Computed properties of TaAlN (P4/nmm)

The starting structure is that of TaMoN (P4/nmm), with Mo replaced by Al.

How was it computed?
We optimised the atoms and lattice with plane-wave PBE in VASP, keeping the symmetry. For comparison we relaxed it with the machine-learned potential PET-OMAD-S.

Computing times, on virtual CPUs of a shared server
Method | k-points | One run
PBE (VASP) | 14×14×5 | 87 s on 1 CPU
r2SCAN (VASP) | 14×14×5 | 3.5 min on 2 CPUs
PET-OMAD-S | n/a | under 1 s on 1 CPU
One run is the wall time to compute the 6-atom cell from scratch, at fixed geometry with those k-points, plus any analysis of its bands, orbitals and charges, which differs between methods.

A machine-learned potential finds that this structure, once disturbed, distorts and gains at least 21 meV per atom. The density of states is a broadened average over interpolated bands, and can be 20% or more from the value at the Fermi level itself.

Where are the atoms?
{"space_group": "P4/nmm (No. 129, origin choice 1)", "abc_angstrom": [2.949, 2.949, 9.217], "angles": [90, 90, 90], "sites": [["N", "2c", 0, 0.5, 0.4058], ["Al", "2c", 0, 0.5, 0.1174], ["Ta", "2c", 0.5, 0, 0.348]]}

What is known of its stability?
At 0 K, PET-OMAD-S finds it unstable against strain.

What does the calculation predict?
Property | PBE | PET-OMAD-S
Formation energy (eV/atom) | −0.577 | −0.720
Volume per atom (Å³) | 13.36 | 12.96
Density of states at E_F (states/eV per atom) | 0.38 | n/a

It has no band gap in PBE, and the states at the Fermi level are mainly Ta d.